Relaxed structures: Sr3SSe2

A uniaxial stress strained Sr3SSe2 along [1-100]. Positive strain is tensile. Indices refer to the conventional cell of the ordered crystal (P-3m1). On the cubic axes of the simpler crystal in which S and Se aren't told apart, [1-100] is of the type <211>. The atoms and the rest of the lattice relaxed, so that the only stress is the imposed one.

Sr3SSe2 (P-3m1), relaxed in optB86b-vdW (VASP):
{"group": "P-3m1", "cell": {"a": 4.356, "c": 10.678}, "sites": [["S", "1b", 0, 0, 0.5], ["Se", "2d", "1/3", "2/3", 0.8296], ["Sr", "1a", 0, 0, 0], ["Sr", "2d", "1/3", "2/3", 0.3409]]}

Sr3SSe2 (P-3m1), relaxed in LAK (VASP):
{"group": "P-3m1", "cell": {"a": 4.412, "c": 10.81}, "sites": [["S", "1b", 0, 0, 0.5], ["Se", "2d", "1/3", "2/3", 0.8295], ["Sr", "1a", 0, 0, 0], ["Sr", "2d", "1/3", "2/3", 0.3409]]}

Sr3SSe2 (P-3m1), relaxed in HISS (our DFT code):
{"group": "P-3m1", "cell": {"a": 4.368, "c": 10.711}, "sites": [["S", "1b", 0, 0, 0.5], ["Se", "2d", "1/3", "2/3", 0.8296], ["Sr", "1a", 0, 0, 0], ["Sr", "2d", "1/3", "2/3", 0.3408]]}

Sr3SSe2 (P-3m1), -0.5% uniaxial strain along [1-100], relaxed in HSE06 (our DFT code):
{"group": "C2/m", "cell": {"a": 7.543, "b": 4.381, "c": 10.748, "beta": 90.09}, "sites": [["S", "2c", 0, 0, 0.5], ["Se", "4i", 0.1666, 0.5, 0.1703], ["Sr", "2a", 0, 0, 0], ["Sr", "4i", 0.1668, 0.5, 0.6593]]}

Sr3SSe2 (P-3m1), -0.5% uniaxial strain along [1-100], relaxed in PBEsol (our DFT code):
{"group": "C2/m", "cell": {"a": 7.456, "b": 4.331, "c": 10.624, "beta": 90.1}, "sites": [["S", "2c", 0, 0, 0.5], ["Se", "4i", 0.1666, 0.5, 0.1703], ["Sr", "2a", 0, 0, 0], ["Sr", "4i", 0.1668, 0.5, 0.6592]]}

Sr3SSe2 (P-3m1), -0.5% uniaxial strain along [1-100], relaxed in r2SCAN (our DFT code):
{"group": "C2/m", "cell": {"a": 7.549, "b": 4.385, "c": 10.754, "beta": 90.09}, "sites": [["S", "2c", 0, 0, 0.5], ["Se", "4i", 0.1666, 0.5, 0.1703], ["Sr", "2a", 0, 0, 0], ["Sr", "4i", 0.1668, 0.5, 0.6594]]}

Sr3SSe2 (P-3m1), -0.5% uniaxial strain along [1-100], relaxed in optB86b-vdW (VASP):
{"group": "C2/m", "cell": {"a": 7.507, "b": 4.36, "c": 10.696, "beta": 90.11}, "sites": [["S", "2c", 0, 0, 0.5], ["Se", "4i", 0.1666, 0.5, 0.1704], ["Sr", "2a", 0, 0, 0], ["Sr", "4i", 0.1668, 0.5, 0.6591]]}

Sr3SSe2 (P-3m1), -0.5% uniaxial strain along [1-100], relaxed in LAK (VASP):
{"group": "C2/m", "cell": {"a": 7.604, "b": 4.416, "c": 10.826, "beta": 90.09}, "sites": [["S", "2c", 0, 0, 0.5], ["Se", "4i", 0.1666, 0.5, 0.1705], ["Sr", "2a", 0, 0, 0], ["Sr", "4i", 0.1668, 0.5, 0.6591]]}

Sr3SSe2 (P-3m1), -0.5% uniaxial strain along [1-100], relaxed in HISS (our DFT code):
{"group": "C2/m", "cell": {"a": 7.528, "b": 4.373, "c": 10.727, "beta": 90.09}, "sites": [["S", "2c", 0, 0, 0.5], ["Se", "4i", 0.1666, 0.5, 0.1703], ["Sr", "2a", 0, 0, 0], ["Sr", "4i", 0.1668, 0.5, 0.6592]]}

Sr3SSe2 (P-3m1), +0.5% uniaxial strain along [1-100], relaxed in HSE06 (our DFT code):
{"group": "C2/m", "cell": {"a": 7.619, "b": 4.373, "c": 10.715, "beta": 90.08}, "sites": [["S", "2c", 0, 0, 0.5], ["Se", "4i", 0.1668, 0.5, 0.8297], ["Sr", "2a", 0, 0, 0], ["Sr", "4i", 0.1665, 0.5, 0.3407]]}

Sr3SSe2 (P-3m1), +0.5% uniaxial strain along [1-100], relaxed in PBEsol (our DFT code):
{"group": "C2/m", "cell": {"a": 7.531, "b": 4.322, "c": 10.589, "beta": 90.1}, "sites": [["S", "2c", 0, 0, 0.5], ["Se", "4i", 0.1667, 0.5, 0.8296], ["Sr", "2a", 0, 0, 0], ["Sr", "4i", 0.1665, 0.5, 0.3408]]}

Sr3SSe2 (P-3m1), +0.5% uniaxial strain along [1-100], relaxed in r2SCAN (our DFT code):
{"group": "C2/m", "cell": {"a": 7.625, "b": 4.376, "c": 10.721, "beta": 90.08}, "sites": [["S", "2c", 0, 0, 0.5], ["Se", "4i", 0.1667, 0.5, 0.8297], ["Sr", "2a", 0, 0, 0], ["Sr", "4i", 0.1665, 0.5, 0.3406]]}

Sr3SSe2 (P-3m1), +0.5% uniaxial strain along [1-100], relaxed in optB86b-vdW (VASP):
{"group": "C2/m", "cell": {"a": 7.582, "b": 4.351, "c": 10.66, "beta": 90.1}, "sites": [["S", "2c", 0, 0, 0.5], ["Se", "4i", 0.1667, 0.5, 0.8296], ["Sr", "2a", 0, 0, 0], ["Sr", "4i", 0.1665, 0.5, 0.3409]]}

Sr3SSe2 (P-3m1), +0.5% uniaxial strain along [1-100], relaxed in LAK (VASP):
{"group": "C2/m", "cell": {"a": 7.68, "b": 4.408, "c": 10.793, "beta": 90.08}, "sites": [["S", "2c", 0, 0, 0.5], ["Se", "4i", 0.1667, 0.5, 0.8295], ["Sr", "2a", 0, 0, 0], ["Sr", "4i", 0.1665, 0.5, 0.3409]]}

Sr3SSe2 (P-3m1), +0.5% uniaxial strain along [1-100], relaxed in HISS (our DFT code):
{"group": "C2/m", "cell": {"a": 7.604, "b": 4.364, "c": 10.694, "beta": 90.08}, "sites": [["S", "2c", 0, 0, 0.5], ["Se", "4i", 0.1667, 0.5, 0.8296], ["Sr", "2a", 0, 0, 0], ["Sr", "4i", 0.1665, 0.5, 0.3408]]}

Sr3SSe2 (P-3m1), +1% uniaxial strain along [1-100], relaxed in HSE06 (our DFT code):
{"group": "C2/m", "cell": {"a": 7.657, "b": 4.368, "c": 10.699, "beta": 90.15}, "sites": [["S", "2c", 0, 0, 0.5], ["Se", "4i", 0.1668, 0.5, 0.8297], ["Sr", "2a", 0, 0, 0], ["Sr", "4i", 0.1663, 0.5, 0.3407]]}

Sr3SSe2 (P-3m1), +1% uniaxial strain along [1-100], relaxed in PBEsol (our DFT code):
{"group": "C2/m", "cell": {"a": 7.568, "b": 4.318, "c": 10.571, "beta": 90.19}, "sites": [["S", "2c", 0, 0, 0.5], ["Se", "4i", 0.1668, 0.5, 0.8296], ["Sr", "2a", 0, 0, 0], ["Sr", "4i", 0.1663, 0.5, 0.3408]]}

Sr3SSe2 (P-3m1), +1% uniaxial strain along [1-100], relaxed in r2SCAN (our DFT code):
{"group": "C2/m", "cell": {"a": 7.663, "b": 4.372, "c": 10.704, "beta": 90.16}, "sites": [["S", "2c", 0, 0, 0.5], ["Se", "4i", 0.1668, 0.5, 0.8297], ["Sr", "2a", 0, 0, 0], ["Sr", "4i", 0.1663, 0.5, 0.3406]]}

Sr3SSe2 (P-3m1), +1% uniaxial strain along [1-100], relaxed in optB86b-vdW (VASP):
{"group": "C2/m", "cell": {"a": 7.62, "b": 4.347, "c": 10.642, "beta": 90.2}, "sites": [["S", "2c", 0, 0, 0.5], ["Se", "4i", 0.1668, 0.5, 0.8296], ["Sr", "2a", 0, 0, 0], ["Sr", "4i", 0.1664, 0.5, 0.341]]}

Sr3SSe2 (P-3m1), +1% uniaxial strain along [1-100], relaxed in LAK (VASP):
{"group": "C2/m", "cell": {"a": 7.718, "b": 4.403, "c": 10.776, "beta": 90.15}, "sites": [["S", "2c", 0, 0, 0.5], ["Se", "4i", 0.1668, 0.5, 0.8295], ["Sr", "2a", 0, 0, 0], ["Sr", "4i", 0.1664, 0.5, 0.3409]]}

Sr3SSe2 (P-3m1), +1% uniaxial strain along [1-100], relaxed in HISS (our DFT code):
{"group": "C2/m", "cell": {"a": 7.642, "b": 4.36, "c": 10.678, "beta": 90.15}, "sites": [["S", "2c", 0, 0, 0.5], ["Se", "4i", 0.1668, 0.5, 0.8296], ["Sr", "2a", 0, 0, 0], ["Sr", "4i", 0.1663, 0.5, 0.3408]]}

Sr3SSe2 (P-3m1), +1% uniaxial strain along [1-100], other dimensions held, relaxed in HSE06 (our DFT code):
{"group": "C2/m", "cell": {"a": 7.657, "b": 4.377, "c": 10.731, "beta": 90.0}, "sites": [["S", "2c", 0, 0, 0.5], ["Se", "4i", 0.1668, 0.5, 0.1703], ["Sr", "2a", 0, 0, 0], ["Sr", "4i", 0.1663, 0.5, 0.6593]]}

Sr3SSe2 (P-3m1), +1% uniaxial strain along [1-100], other dimensions held, relaxed in PBEsol (our DFT code):
{"group": "C2/m", "cell": {"a": 7.568, "b": 4.326, "c": 10.606, "beta": 90.0}, "sites": [["S", "2c", 0, 0, 0.5], ["Se", "4i", 0.1668, 0.5, 0.1703], ["Sr", "2a", 0, 0, 0], ["Sr", "4i", 0.1664, 0.5, 0.6592]]}

Sr3SSe2 (P-3m1), +1% uniaxial strain along [1-100], other dimensions held, relaxed in r2SCAN (our DFT code):
{"group": "C2/m", "cell": {"a": 7.663, "b": 4.38, "c": 10.737, "beta": 90.0}, "sites": [["S", "2c", 0, 0, 0.5], ["Se", "4i", 0.1668, 0.5, 0.1703], ["Sr", "2a", 0, 0, 0], ["Sr", "4i", 0.1664, 0.5, 0.6595]]}

Sr3SSe2 (P-3m1), +1% uniaxial strain along [1-100], other dimensions held, relaxed in optB86b-vdW (VASP):
{"group": "C2/m", "cell": {"a": 7.62, "b": 4.356, "c": 10.678, "beta": 90.0}, "sites": [["S", "2c", 0, 0, 0.5], ["Se", "4i", 0.1668, 0.5, 0.1704], ["Sr", "2a", 0, 0, 0], ["Sr", "4i", 0.1664, 0.5, 0.6591]]}

Sr3SSe2 (P-3m1), +1% uniaxial strain along [1-100], other dimensions held, relaxed in LAK (VASP):
{"group": "C2/m", "cell": {"a": 7.718, "b": 4.412, "c": 10.811, "beta": 90.0}, "sites": [["S", "2c", 0, 0, 0.5], ["Se", "4i", 0.1668, 0.5, 0.1705], ["Sr", "2a", 0, 0, 0], ["Sr", "4i", 0.1664, 0.5, 0.6591]]}

Sr3SSe2 (P-3m1), +1% uniaxial strain along [1-100], other dimensions held, relaxed in HISS (our DFT code):
{"group": "C2/m", "cell": {"a": 7.642, "b": 4.368, "c": 10.711, "beta": 90.0}, "sites": [["S", "2c", 0, 0, 0.5], ["Se", "4i", 0.1668, 0.5, 0.1703], ["Sr", "2a", 0, 0, 0], ["Sr", "4i", 0.1663, 0.5, 0.6593]]}
